Crystal record: Ba3CaP4As4 (Cm)

This crystal was derived from BaSbAs (P21/m) by replacing Sb by P, then replacing 25% of the Ba by Ca in an ordered pattern.

Our DFT code relaxed the cell in PBEsol, with our DFT code's soft PAW datasets, plane waves to 420 eV, Gaussian smearing of 0.1 eV. That geometry also served for the hybrid HSE06 (VASP). A copy was also relaxed with the machine-learned potential MACE-MPA-0.

Computing times, on virtual CPUs of a shared AMD EPYC server
Method | k-points | One run
PBEsol (our DFT code) | 6×6×4 | 1.7 min on 1 CPU
r2SCAN (our DFT code) | 6×6×4 | 1.8 min on 1 CPU
HSE06 (VASP) | 6×6×4 | not given
MACE-MPA-0 | n/a | under 1 s on 1 CPU
One run is the wall time to compute the 12-atom cell from scratch, at fixed geometry with those k-points, plus any analysis of its bands, orbitals and charges, which differs between methods. HSE06 (VASP) takes its exact exchange from every second k-point along each axis.

PBEsol: This metal's phonons change too much with the k-mesh or smearing to give. The formation energy's elemental references include orthorhombic P. HSE06 tends to make a metal's bands too wide and its moments too large, so a GGA is often nearer to measurement. The density of states is a broadened average over interpolated bands, and can be 20% or more from the value at the Fermi level itself.

The crystal is monoclinic (Cm). Its primitive cell in POSCAR format:
Ba3CaP4As4
1.0
-4.8447 3.7826 -0.3055
-4.8447 -3.7826 -0.3055
3.3276 0 8.3904
As P Ca Ba
4 4 1 3
Direct
0.6032 0.8532 0.9064
0.1059 0.3559 0.9188
0.8963 0.6634 0.1124
0.4134 0.1463 0.1124
0.3051 0.5551 0.4643
0.79 0.04 0.4561
0.1906 0.9492 0.5169
0.6992 0.4406 0.5169
0.4441 0.6941 0.2428
0.9573 0.2073 0.23
0.0489 0.796 0.7615
0.546 0.2989 0.7615

Property | PBEsol | HSE06 | MACE-MPA-0
Formation energy (eV/atom) | −0.746 | n/a | −0.705
Volume per atom (Å³) | 24.99 | n/a | 26.88
Bulk modulus (GPa) | n/a | n/a | 40
Density of states within 0.4 eV of E_F (states/eV per atom) | 0.24 | 0.14 | n/a

It has no band gap in PBEsol, and the states at the Fermi level are mainly P p and As p. It has none in HSE06 either.

At 0 K, PBEsol finds no imaginary vibration at the zone centre. Its PBEsol energy of mixing from BaPAs and CaPAs in the P21/m structure is +26 meV/atom.